Relaxed structures: Hf2ZrTiSe8

In Hf2ZrTiSe8, one Hf atom in 8 was replaced by V, In or Bi. All runs used one cell of 48 atoms, in which the atoms and the lattice relaxed.

Hf2ZrTiSe8 (C2/m), relaxed in r2SCAN+D3(BJ):
{"group": "C2/m", "cell": {"a": 12.307, "b": 7.432, "c": 8.888, "beta": 133.69}, "sites": [["Hf", "4f", 0.25, 0.25, 0.5], ["Se", "4i", 0.2041, 0.5, 0.6645], ["Se", "4i", 0.2132, 0, 0.6762], ["Se", "8j", 0.0433, 0.2589, 0.8364], ["Ti", "2b", 0, 0.5, 0], ["Zr", "2a", 0, 0, 0]]}

Hf2ZrTiSe8 (C2/m), relaxed in rVV10:
{"group": "C2/m", "cell": {"a": 12.314, "b": 7.519, "c": 8.941, "beta": 133.37}, "sites": [["Hf", "4f", 0.25, 0.25, 0.5], ["Se", "4i", 0.2019, 0.5, 0.665], ["Se", "4i", 0.2108, 0, 0.6764], ["Se", "8j", 0.0456, 0.2586, 0.8365], ["Ti", "2b", 0, 0.5, 0], ["Zr", "2a", 0, 0, 0]]}

V substituting for Hf in Hf2ZrTiSe8 (C2/m), 1 in 8, spin-polarized, relaxed in r2SCAN+D3(BJ):
{"group": "P-1", "cell": {"a": 11.505, "b": 11.528, "c": 11.532, "alpha": 116.1, "beta": 100.11, "gamma": 112.52}, "sites": [["Hf", "1e", 0.5, 0.5, 0], ["Hf", "1f", 0.5, 0, 0.5], ["Hf", "1g", 0, 0.5, 0.5], ["Hf", "2i", 0.2455, 0.0002, 0.2469], ["Hf", "2i", 0.2505, 0.4998, 0.7522], ["Se", "2i", 0.0351, 0.0396, 0.2478], ["Se", "2i", 0.0421, 0.547, 0.7545], ["Se", "2i", 0.0769, 0.7059, 0.1186], ["Se", "2i", 0.087, 0.2053, 0.6277], ["Se", "2i", 0.1576, 0.2857, 0.1186], ["Se", "2i", 0.1725, 0.795, 0.6311], ["Se", "2i", 0.1988, 0.9518, 0.993], ["Se", "2i", 0.2143, 0.4631, 0.5002], ["Se", "2i", 0.2863, 0.5369, 0.0012], ["Se", "2i", 0.2926, 0.0482, 0.504], ["Se", "2i", 0.3274, 0.2039, 0.8683], ["Se", "2i", 0.336, 0.7054, 0.3785], ["Se", "2i", 0.4149, 0.7961, 0.8728], ["Se", "2i", 0.4217, 0.2948, 0.3799], ["Se", "2i", 0.4592, 0.4544, 0.7465], ["Se", "2i", 0.4613, 0.9614, 0.2484], ["Ti", "2i", 0.121, 0.2414, 0.8751], ["Ti", "2i", 0.3764, 0.7511, 0.627], ["V", "1a", 0, 0, 0], ["Zr", "2i", 0.1248, 0.7517, 0.3756], ["Zr", "2i", 0.3703, 0.2459, 0.122]]}

V substituting for Hf in Hf2ZrTiSe8 (C2/m), 1 in 8, spin-polarized, relaxed in rVV10:
{"group": "P-1", "cell": {"a": 11.602, "b": 11.626, "c": 11.632, "alpha": 116.38, "beta": 99.92, "gamma": 112.4}, "sites": [["Hf", "1e", 0.5, 0.5, 0], ["Hf", "1f", 0.5, 0, 0.5], ["Hf", "1g", 0, 0.5, 0.5], ["Hf", "2i", 0.2463, 0.0004, 0.2469], ["Hf", "2i", 0.2501, 0.4992, 0.7529], ["Se", "2i", 0.0354, 0.0429, 0.2489], ["Se", "2i", 0.0417, 0.5488, 0.7567], ["Se", "2i", 0.0772, 0.7041, 0.1163], ["Se", "2i", 0.0868, 0.2032, 0.626], ["Se", "2i", 0.1571, 0.2872, 0.1216], ["Se", "2i", 0.1723, 0.7971, 0.6328], ["Se", "2i", 0.1977, 0.9494, 0.9902], ["Se", "2i", 0.2145, 0.4613, 0.4985], ["Se", "2i", 0.2863, 0.5389, 0.0037], ["Se", "2i", 0.2922, 0.0503, 0.5059], ["Se", "2i", 0.3271, 0.2015, 0.8667], ["Se", "2i", 0.3358, 0.7033, 0.3764], ["Se", "2i", 0.4153, 0.7983, 0.8751], ["Se", "2i", 0.4214, 0.2971, 0.3818], ["Se", "2i", 0.4596, 0.4527, 0.7444], ["Se", "2i", 0.4614, 0.9593, 0.2462], ["Ti", "2i", 0.1207, 0.2401, 0.8768], ["Ti", "2i", 0.3756, 0.7505, 0.6265], ["V", "1a", 0, 0, 0], ["Zr", "2i", 0.1246, 0.7521, 0.3751], ["Zr", "2i", 0.3709, 0.246, 0.1225]]}

In substituting for Hf in Hf2ZrTiSe8 (C2/m), 1 in 8, relaxed in r2SCAN+D3(BJ):
{"group": "P-1", "cell": {"a": 11.557, "b": 11.583, "c": 11.583, "alpha": 112.44, "beta": 116.3, "gamma": 99.95}, "sites": [["Hf", "1a", 0, 0, 0], ["Hf", "1e", 0.5, 0.5, 0], ["Hf", "1f", 0.5, 0, 0.5], ["Hf", "2i", 0.2494, 0.25, 0.0003], ["Hf", "2i", 0.2495, 0.7499, 0.5009], ["In", "1g", 0, 0.5, 0.5], ["Se", "2i", 0.002, 0.7218, 0.4656], ["Se", "2i", 0.0039, 0.7931, 0.0472], ["Se", "2i", 0.1208, 0.0798, 0.7072], ["Se", "2i", 0.1214, 0.1635, 0.294], ["Se", "2i", 0.1276, 0.5865, 0.2065], ["Se", "2i", 0.1348, 0.6816, 0.8037], ["Se", "2i", 0.2468, 0.9583, 0.454], ["Se", "2i", 0.2493, 0.4642, 0.963], ["Se", "2i", 0.2518, 0.0399, 0.0401], ["Se", "2i", 0.2608, 0.5444, 0.547], ["Se", "2i", 0.3695, 0.8274, 0.2064], ["Se", "2i", 0.373, 0.915, 0.795], ["Se", "2i", 0.3789, 0.3367, 0.7062], ["Se", "2i", 0.3798, 0.4232, 0.2933], ["Se", "2i", 0.4958, 0.707, 0.9536], ["Se", "2i", 0.499, 0.2128, 0.463], ["Ti", "2i", 0.1249, 0.874, 0.7491], ["Ti", "2i", 0.3744, 0.6241, 0.2494], ["Zr", "2i", 0.1229, 0.3757, 0.2518], ["Zr", "2i", 0.3749, 0.1256, 0.7505]]}

In substituting for Hf in Hf2ZrTiSe8 (C2/m), 1 in 8, relaxed in rVV10:
{"group": "P-1", "cell": {"a": 11.66, "b": 11.694, "c": 11.699, "alpha": 112.25, "beta": 116.79, "gamma": 99.67}, "sites": [["Hf", "1a", 0, 0, 0], ["Hf", "1e", 0.5, 0.5, 0], ["Hf", "1f", 0.5, 0, 0.5], ["Hf", "2i", 0.2494, 0.2496, 0.0003], ["Hf", "2i", 0.2502, 0.7504, 0.5008], ["In", "1g", 0, 0.5, 0.5], ["Se", "2i", 0.0004, 0.7236, 0.464], ["Se", "2i", 0.006, 0.7932, 0.0495], ["Se", "2i", 0.1192, 0.0805, 0.7054], ["Se", "2i", 0.1235, 0.1638, 0.296], ["Se", "2i", 0.1252, 0.5862, 0.2045], ["Se", "2i", 0.1375, 0.6835, 0.8081], ["Se", "2i", 0.2448, 0.9588, 0.4523], ["Se", "2i", 0.2471, 0.4643, 0.961], ["Se", "2i", 0.2543, 0.0403, 0.0427], ["Se", "2i", 0.2641, 0.5444, 0.5485], ["Se", "2i", 0.3675, 0.8274, 0.2044], ["Se", "2i", 0.3754, 0.9152, 0.797], ["Se", "2i", 0.3767, 0.3366, 0.7042], ["Se", "2i", 0.3819, 0.4233, 0.2952], ["Se", "2i", 0.4934, 0.7072, 0.9516], ["Se", "2i", 0.4967, 0.2127, 0.4611], ["Ti", "2i", 0.1246, 0.8734, 0.7489], ["Ti", "2i", 0.3745, 0.6239, 0.2485], ["Zr", "2i", 0.1231, 0.3758, 0.2512], ["Zr", "2i", 0.375, 0.1255, 0.751]]}

Bi substituting for Hf in Hf2ZrTiSe8 (C2/m), 1 in 8, relaxed in r2SCAN+D3(BJ):
{"group": "P-1", "cell": {"a": 11.609, "b": 11.617, "c": 11.621, "alpha": 112.28, "beta": 99.81, "gamma": 116.67}, "sites": [["Bi", "1d", 0.5, 0, 0], ["Hf", "1b", 0, 0, 0.5], ["Hf", "1c", 0, 0.5, 0], ["Hf", "1h", 0.5, 0.5, 0.5], ["Hf", "2i", 0.2464, 0.9986, 0.7482], ["Hf", "2i", 0.2505, 0.5005, 0.2506], ["Se", "2i", 0.0027, 0.036, 0.288], ["Se", "2i", 0.0048, 0.5469, 0.7936], ["Se", "2i", 0.1187, 0.2081, 0.0758], ["Se", "2i", 0.1208, 0.7934, 0.1634], ["Se", "2i", 0.1265, 0.7045, 0.5846], ["Se", "2i", 0.1305, 0.2938, 0.6724], ["Se", "2i", 0.2298, 0.956, 0.9535], ["Se", "2i", 0.2478, 0.4579, 0.4576], ["Se", "2i", 0.2501, 0.5374, 0.0354], ["Se", "2i", 0.2515, 0.0449, 0.5403], ["Se", "2i", 0.3648, 0.6874, 0.8103], ["Se", "2i", 0.3715, 0.2935, 0.9133], ["Se", "2i", 0.3771, 0.7919, 0.4177], ["Se", "2i", 0.3791, 0.2063, 0.3368], ["Se", "2i", 0.4921, 0.0309, 0.7675], ["Se", "2i", 0.4969, 0.4513, 0.7058], ["Ti", "2i", 0.1254, 0.2524, 0.876], ["Ti", "2i", 0.3745, 0.7499, 0.6246], ["Zr", "2i", 0.124, 0.7483, 0.374], ["Zr", "2i", 0.3737, 0.2498, 0.1247]]}

Bi substituting for Hf in Hf2ZrTiSe8 (C2/m), 1 in 8, relaxed in rVV10:
{"group": "P-1", "cell": {"a": 11.716, "b": 11.729, "c": 11.732, "alpha": 112.1, "beta": 99.55, "gamma": 117.14}, "sites": [["Bi", "1d", 0.5, 0, 0], ["Hf", "1b", 0, 0, 0.5], ["Hf", "1c", 0, 0.5, 0], ["Hf", "1h", 0.5, 0.5, 0.5], ["Hf", "2i", 0.2459, 0.9988, 0.7481], ["Hf", "2i", 0.2506, 0.5006, 0.2511], ["Se", "2i", 0.005, 0.038, 0.2881], ["Se", "2i", 0.0071, 0.5489, 0.7935], ["Se", "2i", 0.117, 0.2063, 0.0759], ["Se", "2i", 0.1231, 0.7955, 0.1636], ["Se", "2i", 0.1244, 0.7026, 0.5847], ["Se", "2i", 0.1325, 0.2958, 0.6726], ["Se", "2i", 0.2265, 0.9543, 0.9536], ["Se", "2i", 0.2456, 0.4554, 0.4574], ["Se", "2i", 0.2522, 0.5395, 0.0353], ["Se", "2i", 0.2534, 0.0465, 0.5398], ["Se", "2i", 0.3622, 0.6835, 0.809], ["Se", "2i", 0.374, 0.2955, 0.9137], ["Se", "2i", 0.377, 0.2041, 0.3364], ["Se", "2i", 0.3786, 0.7938, 0.4171], ["Se", "2i", 0.494, 0.033, 0.7661], ["Se", "2i", 0.495, 0.4491, 0.7058], ["Ti", "2i", 0.1251, 0.2534, 0.8762], ["Ti", "2i", 0.3753, 0.7507, 0.6256], ["Zr", "2i", 0.124, 0.7478, 0.3743], ["Zr", "2i", 0.3734, 0.2498, 0.1242]]}
